Relaxed structures: MgZn3O4

In MgZn3O4, a fraction x of the Zn atoms was replaced by Cd. Every composition used one cell of 8 atoms with 3 of these sites, and the atoms and the lattice relaxed.

MgZn2CdO4 (Pm), relaxed in PBEsol (VASP):
{"group": "Pm", "cell": {"a": 5.745, "b": 3.302, "c": 5.763, "beta": 109.42}, "sites": [["Cd", "1a", 0.0016, 0, 0.4963], ["Mg", "1b", 0.9978, 0.5, 0.0009], ["O", "1a", 0.402, 0, 0.635], ["O", "1a", 0.8671, 0, 0.0993], ["O", "1b", 0.3722, 0.5, 0.1249], ["O", "1b", 0.8575, 0.5, 0.6449], ["Zn", "1a", 0.502, 0, 0.0018], ["Zn", "1b", 0.4998, 0.5, 0.4969]]}

MgCd3O4 (Amm2), relaxed in PBEsol (VASP):
{"group": "Amm2", "cell": {"a": 3.471, "b": 7.017, "c": 9.924}, "sites": [["Cd", "2b", 0.5, 0, 0.5048], ["Cd", "4d", 0, 0.2453, 0.7503], ["Mg", "2b", 0.5, 0, 0.9988], ["O", "2a", 0, 0, 0.374], ["O", "2a", 0, 0, 0.8915], ["O", "4e", 0.5, 0.2305, 0.1152]]}
